Relaxed structures: La3Pt9AlB2

In La3Pt9AlB2, one La atom in 6 (6-fold site) was replaced by Sr or Lu. All runs used one cell of 30 atoms, in which the atoms and the lattice relaxed.

La3Pt9AlB2 (P-3m1), relaxed in r2SCAN:
{"group": "P-3m1", "cell": {"a": 5.829, "c": 9.232}, "sites": [["Al", "1b", 0, 0, 0.5], ["B", "2d", "1/3", "2/3", 0.15], ["La", "1a", 0, 0, 0], ["La", "2d", "1/3", "2/3", 0.6196], ["Pt", "3e", 0, 0.5, 0], ["Pt", "6i", 0.1649, 0.3298, 0.2897]]}

La3Pt9AlB2 (P-3m1), relaxed in PBEsol:
{"group": "P-3m1", "cell": {"a": 5.782, "c": 9.17}, "sites": [["Al", "1b", 0, 0, 0.5], ["B", "2d", "1/3", "2/3", 0.1495], ["La", "1a", 0, 0, 0], ["La", "2d", "1/3", "2/3", 0.6181], ["Pt", "3e", 0, 0.5, 0], ["Pt", "6i", 0.1646, 0.3293, 0.2884]]}

La3Pt9AlB2 (P-3m1), relaxed in HSE06:
{"group": "P-3m1", "cell": {"a": 5.822, "c": 9.184}, "sites": [["Al", "1b", 0, 0, 0.5], ["B", "2d", "1/3", "2/3", 0.1494], ["La", "1a", 0, 0, 0], ["La", "2d", "1/3", "2/3", 0.6221], ["Pt", "3e", 0, 0.5, 0], ["Pt", "6i", 0.1649, 0.3299, 0.2881]]}

La3Pt9AlB2 (P-3m1), relaxed in HSE12:
{"group": "P-3m1", "cell": {"a": 5.821, "c": 9.167}, "sites": [["Al", "1b", 0, 0, 0.5], ["B", "2d", "1/3", "2/3", 0.1494], ["La", "1a", 0, 0, 0], ["La", "2d", "1/3", "2/3", 0.6229], ["Pt", "3e", 0, 0.5, 0], ["Pt", "6i", 0.165, 0.33, 0.2879]]}

Sr substituting for La (6-fold site) in La3Pt9AlB2 (P-3m1), 1 in 6, relaxed in r2SCAN (doubtful: the cell, or its vacuum, may be too small for this result):
30
Lattice="5.8375 0 0 -2.9187 5.0554 0 0 0 18.393" pbc="T T T"
La 0 0 0.048
B 2.919 1.685 1.41
Pt 1.433 0.828 2.649
Pt 4.404 0.828 2.649
Pt 2.919 3.4 2.649
Sr 0 3.37 3.532
Al 0 0 4.588
La 2.919 1.685 5.602
Pt 0 1.654 6.557
Pt -1.486 4.228 6.557
Pt 1.486 4.228 6.557
B 0 3.37 7.811
La 0 0 9.195
Pt -1.448 2.534 9.229
Pt 1.448 2.534 9.229
Pt 0 5.042 9.229
B 2.919 1.685 10.579
Pt 1.441 0.832 11.859
Pt 4.396 0.832 11.859
Pt 2.919 3.391 11.859
La 0 3.37 12.703
Al 0 0 13.806
La 2.919 1.685 14.954
Pt 0 1.661 15.746
Pt -1.48 4.225 15.746
Pt 1.48 4.225 15.746
B 0 3.37 17.029
Pt 2.919 0.047 18.303
Pt 1.5 2.504 18.303
Pt 4.337 2.504 18.303

Sr substituting for La (6-fold site) in La3Pt9AlB2 (P-3m1), 1 in 6, relaxed in PBEsol (doubtful: the cell, or its vacuum, may be too small for this result):
30
Lattice="5.793 0 0 -2.8965 5.0169 0 0 0 18.2656" pbc="T T T"
La 0 0 0.037
B 2.897 1.672 1.394
Pt 1.419 0.819 2.615
Pt 4.374 0.819 2.615
Pt 2.897 3.378 2.615
Sr 0 3.345 3.512
Al 0 0 4.554
La 2.897 1.672 5.557
Pt 0 1.639 6.523
Pt -1.477 4.198 6.523
Pt 1.477 4.198 6.523
B 0 3.345 7.761
La 0 0 9.134
Pt -1.439 2.514 9.16
Pt 1.439 2.514 9.16
Pt 0 5.006 9.16
B 2.897 1.672 10.504
Pt 1.428 0.825 11.767
Pt 4.365 0.825 11.767
Pt 2.897 3.368 11.767
La 0 3.345 12.618
Al 0 0 13.709
La 2.897 1.672 14.85
Pt 0 1.647 15.645
Pt -1.47 4.193 15.645
Pt 1.47 4.193 15.645
B 0 3.345 16.91
Pt 2.897 0.038 18.194
Pt 1.481 2.49 18.194
Pt 4.312 2.49 18.194

Sr substituting for La (6-fold site) in La3Pt9AlB2 (P-3m1), 1 in 6, relaxed in HSE06 (doubtful: the cell, or its vacuum, may be too small for this result):
30
Lattice="5.8281 0 0 -2.914 5.0473 0 0 0 18.3216" pbc="T T T"
La 0 0 0.036
B 2.914 1.682 1.404
Pt 1.432 0.827 2.625
Pt 4.397 0.827 2.625
Pt 2.914 3.394 2.625
Sr 0 3.365 3.492
Al 0 0 4.565
La 2.914 1.682 5.604
Pt 0 1.652 6.544
Pt -1.483 4.221 6.544
Pt 1.483 4.221 6.544
B 0 3.365 7.782
La 0 0 9.161
Pt -1.447 2.529 9.189
Pt 1.447 2.529 9.189
Pt 0 5.036 9.189
B 2.914 1.682 10.537
Pt 1.439 0.831 11.8
Pt 4.389 0.831 11.8
Pt 2.914 3.385 11.8
La 0 3.365 12.628
Al 0 0 13.751
La 2.914 1.682 14.926
Pt 0 1.66 15.694
Pt -1.476 4.217 15.694
Pt 1.476 4.217 15.694
B 0 3.365 16.962
Pt 2.914 0.039 18.248
Pt 1.49 2.504 18.248
Pt 4.338 2.504 18.248

Sr substituting for La (6-fold site) in La3Pt9AlB2 (P-3m1), 1 in 6, relaxed in HSE12 (doubtful: the cell, or its vacuum, may be too small for this result):
30
Lattice="5.8248 0 0 -2.9124 5.0445 0 0 0 18.2997" pbc="T T T"
La 0 0 0.037
B 2.912 1.681 1.403
Pt 1.432 0.827 2.622
Pt 4.393 0.827 2.622
Pt 2.912 3.391 2.622
Sr 0 3.363 3.479
Al 0 0 4.56
La 2.912 1.681 5.602
Pt 0 1.652 6.537
Pt -1.482 4.218 6.537
Pt 1.482 4.218 6.537
B 0 3.363 7.772
La 0 0 9.15
Pt -1.446 2.528 9.179
Pt 1.446 2.528 9.179
Pt 0 5.033 9.179
B 2.912 1.681 10.525
Pt 1.439 0.831 11.785
Pt 4.386 0.831 11.785
Pt 2.912 3.383 11.785
La 0 3.363 12.608
Al 0 0 13.735
La 2.912 1.681 14.914
Pt 0 1.659 15.677
Pt -1.475 4.215 15.677
Pt 1.475 4.215 15.677
B 0 3.363 16.94
Pt 2.912 0.038 18.226
Pt 1.489 2.503 18.226
Pt 4.335 2.503 18.226

Lu substituting for La (6-fold site) in La3Pt9AlB2 (P-3m1), 1 in 6, relaxed in r2SCAN (doubtful: the cell, or its vacuum, may be too small for this result):
30
Lattice="5.7768 0.0002 -0.0132 -2.8883 5.0016 0.0142 -0.0426 0.0286 18.5182" pbc="T T T"
La 2.877 4.829 0.067
Pt -0.009 4.774 0.424
B 2.911 1.804 1.382
Pt 1.44 0.941 2.694
Pt 4.35 0.932 2.701
Pt 2.889 3.431 2.818
Lu 0.007 3.471 3.501
Al 0.037 0.228 4.629
La 2.887 1.751 5.619
Pt 1.404 4.21 6.416
Pt -1.464 4.221 6.525
Pt -0.019 1.71 6.641
B 0.014 3.471 7.895
Pt 4.243 2.378 9.109
La 2.755 4.856 9.197
Pt 1.292 2.352 9.264
Pt -0.132 4.869 9.515
B 2.854 1.769 10.623
Pt 1.358 0.88 11.902
Pt 4.292 0.878 11.925
Pt 2.828 3.395 12.02
La -0.051 3.413 12.845
Al -0.026 0.155 13.904
La 2.854 1.72 14.975
Pt -1.492 4.202 15.85
Pt 1.421 4.201 15.832
Pt -0.031 1.688 15.91
B -0.03 3.473 17.235
Pt 4.25 2.326 18.321
Pt 1.409 2.323 18.388

Lu substituting for La (6-fold site) in La3Pt9AlB2 (P-3m1), 1 in 6, relaxed in PBEsol (doubtful: the cell, or its vacuum, may be too small for this result):
30
Lattice="5.7347 -0.0026 -0.0126 -2.8696 4.957 0.0262 -0.0405 0.074 18.4175" pbc="T T T"
La 2.855 4.764 0.077
Pt -0.012 4.73 0.432
B 2.884 1.802 1.377
Pt 1.423 0.934 2.667
Pt 4.32 0.925 2.671
Pt 2.865 3.406 2.81
Lu 0.003 3.442 3.515
Al 0.029 0.245 4.607
La 2.863 1.738 5.586
Pt 1.403 4.181 6.419
Pt -1.467 4.193 6.514
Pt -0.019 1.709 6.614
B 0.005 3.469 7.869
Pt 4.212 2.365 9.036
Pt 1.292 2.345 9.193
La 2.742 4.827 9.176
Pt -0.124 4.847 9.489
B 2.837 1.798 10.563
Pt 1.348 0.913 11.829
Pt 4.265 0.907 11.848
Pt 2.805 3.401 11.963
La -0.054 3.423 12.809
Al -0.025 0.2 13.828
La 2.835 1.74 14.878
Pt -0.031 1.713 15.833
Pt -1.486 4.201 15.781
Pt 1.416 4.198 15.764
B -0.03 3.492 17.154
Pt 4.23 2.333 18.232
Pt 1.396 2.331 18.285

Lu substituting for La (6-fold site) in La3Pt9AlB2 (P-3m1), 1 in 6, relaxed in HSE06 (doubtful: the cell, or its vacuum, may be too small for this result):
30
Lattice="5.7839 -0.0023 -0.0149 -2.894 5.0043 0.0112 -0.0484 0.0142 18.4121" pbc="T T T"
La 2.868 4.856 0.043
Pt -0.025 4.835 0.28
B 2.909 1.744 1.398
Pt 1.439 0.88 2.665
Pt 4.359 0.873 2.668
Pt 2.894 3.39 2.759
Lu 0.008 3.408 3.415
Al 0.035 0.154 4.61
La 2.885 1.733 5.601
Pt 1.413 4.213 6.443
Pt -1.483 4.228 6.55
Pt -0.023 1.707 6.587
B 0.001 3.427 7.84
Pt 4.241 2.449 9.105
Pt 1.302 2.428 9.249
La 2.757 4.933 9.164
Pt -0.138 4.945 9.352
B 2.853 1.738 10.572
Pt 1.367 0.868 11.835
Pt 4.296 0.867 11.857
Pt 2.832 3.391 11.905
La -0.051 3.392 12.722
Al -0.022 0.109 13.824
La 2.855 1.708 14.896
Pt -0.037 1.665 15.827
Pt -1.499 4.198 15.782
Pt 1.415 4.194 15.753
B -0.033 3.403 17.095
Pt 4.261 2.352 18.293
Pt 1.376 2.35 18.369

Lu substituting for La (6-fold site) in La3Pt9AlB2 (P-3m1), 1 in 6, relaxed in HSE12 (doubtful: the cell, or its vacuum, may be too small for this result):
30
Lattice="5.7851 -0.002 -0.0114 -2.8943 5.0054 0.0076 -0.0372 0.0077 18.3706" pbc="T T T"
La 2.866 4.873 0.039
Pt -0.028 4.85 0.254
B 2.903 1.727 1.401
Pt 1.434 0.865 2.66
Pt 4.356 0.86 2.663
Pt 2.892 3.381 2.74
Lu 0.004 3.393 3.382
Al 0.027 0.13 4.601
La 2.884 1.725 5.595
Pt -1.481 4.223 6.536
Pt 1.42 4.211 6.453
Pt -0.021 1.702 6.566
B -0.004 3.414 7.821
Pt 4.262 2.466 9.111
La 2.784 4.954 9.147
Pt 1.328 2.45 9.225
Pt -0.112 4.961 9.308
B 2.86 1.728 10.553
Pt 1.38 0.864 11.813
Pt 4.308 0.864 11.832
Pt 2.845 3.389 11.869
La -0.04 3.385 12.675
Al -0.016 0.093 13.793
La 2.862 1.701 14.866
Pt -1.492 4.193 15.749
Pt 1.422 4.19 15.723
Pt -0.031 1.658 15.792
B -0.027 3.388 17.049
Pt 1.382 2.363 18.347
Pt 4.27 2.363 18.274
